ScYSe3 (P21/m)

This crystal was derived from ScBiSe3 (P21/m) by replacing Bi by Y.

Method
Structure relaxed by PBEsol in our DFT code. Relaxed separately: the hybrid HSE06 (our DFT code), the machine-learned potential SevenNet-l3i5 and r2SCAN (our DFT code).

Computing times, on virtual CPUs of a shared Intel Xeon server
Method | k-points | One run
PBEsol (our DFT code) | 4×7×3 | 88 s on 1 CPU
r2SCAN (our DFT code) | 4×7×3 | 56 s on 1 CPU
MGGAC (VASP) | 4×7×3 | not given
HSE12 (VASP) | 2×4×2 | not given
HSE06 (our DFT code) | 3×4×2 | 2.1 min on 2 CPUs
HSE06 (VASP) | 2×4×2 | not given
SevenNet-l3i5 | n/a | under 1 s on 1 CPU
One run is the wall time to compute the 10-atom cell from scratch, at fixed geometry with those k-points, plus any analysis of its bands, orbitals and charges, which differs between methods. Semilocal runs correct the energies, forces and stresses of HSE06 (our DFT code) for a coarse k-mesh, and a single run's time leaves them out.

The HSE06 k-mesh is coarse, which can put its gap about 0.05 eV off.

Structure
data_ScYSe3
_symmetry_space_group_name_H-M 'P21/m'
_symmetry_Int_Tables_number 11
_cell_length_a 6.604
_cell_length_b 3.946
_cell_length_c 9.975
_cell_angle_alpha 90
_cell_angle_beta 99.07
_cell_angle_gamma 90
loop_
_atom_site_label
_atom_site_fract_x
_atom_site_fract_y
_atom_site_fract_z
Sc1 0.7348 0.25 0.4834
Se1 0.4627 0.25 0.6583
Se2 0.2467 0.25 0.9758
Se3 0.0588 0.25 0.3512
Y1 0.1603 0.75 0.1447

Y has 6 Se at 2.71 to 3.00 Å; Sc has 6 Se at 2.65 to 2.79 Å.

Stability
At 0 K, PBEsol finds no imaginary vibration at the zone centre.

Properties
Property | PBEsol | HSE06 | SevenNet-l3i5 | r2SCAN
Band gap (eV) | 0.85 | 1.92 | n/a | 1.37
Formation energy (eV/atom) | −1.757 | −2.013 | −1.753 | −2.039
Volume per atom (Å³) | 25.67 | 27.01 | 27.28 | 26.96
Mean static permittivity | n/a | n/a | n/a | 15.7
Bulk modulus (GPa) | 36 | 36 | 35 | 39
Harmonic-mean electron mass (m_e) | 0.825 | 0.752 | n/a | n/a
Harmonic-mean hole mass (m_e) | 0.42 | 0.54 | n/a | 0.57
Long-wavelength refractive index | n/a | n/a | n/a | 2.63
Shear modulus (GPa) | 22 | 21 | 19 | 23
Debye temperature from elasticity (K) | 242 | 239 | 224 | 247

In PBEsol the gap is direct; the valence edge is mainly Se p; the conduction edge is mainly Sc d.